Relaxed structures: Ba2ZrTiO6

Biaxial strain was applied to Ba2ZrTiO6 in the (001) plane. Positive strain is tensile. The atoms and the rest of the lattice relaxed, so that the only stress is the imposed one.

Ba2ZrTiO6 (Pmm2), -1% biaxial strain in the (001) plane, relaxed in PBEsol (VASP):
{"group": "Pmm2", "cell": {"a": 4.061, "b": 8.029, "c": 4.195}, "sites": [["Ba", "2g", 0, 0.2585, 0.0083], ["O", "1a", 0, 0, 0.4919], ["O", "1b", 0, 0.5, 0.4932], ["O", "1c", 0.5, 0, 0.9939], ["O", "1d", 0.5, 0.5, 0.9677], ["O", "2h", 0.5, 0.2612, 0.4815], ["Ti", "1d", 0.5, 0.5, 0.5335], ["Zr", "1c", 0.5, 0, 0.5]]}

Ba2ZrTiO6 (Pmm2), -2% biaxial strain in the (001) plane, relaxed in PBEsol (VASP):
{"group": "Pmm2", "cell": {"a": 4.02, "b": 7.947, "c": 4.243}, "sites": [["Ba", "2g", 0, 0.2582, 0.0142], ["O", "1a", 0, 0, 0.4764], ["O", "1b", 0, 0.5, 0.494], ["O", "1c", 0.5, 0, 0.9906], ["O", "1d", 0.5, 0.5, 0.9661], ["O", "2h", 0.5, 0.2612, 0.4794], ["Ti", "1d", 0.5, 0.5, 0.5381], ["Zr", "1c", 0.5, 0, 0.5074]]}

Ba2ZrTiO6 (Pmm2), -3% biaxial strain in the (001) plane, relaxed in PBEsol (VASP):
{"group": "Pmm2", "cell": {"a": 3.979, "b": 7.866, "c": 4.309}, "sites": [["Ba", "2g", 0, 0.2582, 0.0205], ["O", "1a", 0, 0, 0.4621], ["O", "1b", 0, 0.5, 0.4952], ["O", "1c", 0.5, 0, 0.987], ["O", "1d", 0.5, 0.5, 0.9635], ["O", "2h", 0.5, 0.2612, 0.476], ["Ti", "1d", 0.5, 0.5, 0.5434], ["Zr", "1c", 0.5, 0, 0.5156]]}

Ba2ZrTiO6 (Pmm2), -3% biaxial strain in the (001) plane, other dimensions held, relaxed in PBEsol (VASP):
{"group": "Pmm2", "cell": {"a": 3.979, "b": 7.866, "c": 4.162}, "sites": [["Ba", "2g", 0, 0.258, 0.0086], ["O", "1a", 0, 0, 0.4832], ["O", "1b", 0, 0.5, 0.4946], ["O", "1c", 0.5, 0, 0.9942], ["O", "1d", 0.5, 0.5, 0.9737], ["O", "2h", 0.5, 0.2612, 0.4798], ["Ti", "1d", 0.5, 0.5, 0.5333], ["Zr", "1c", 0.5, 0, 0.504]]}
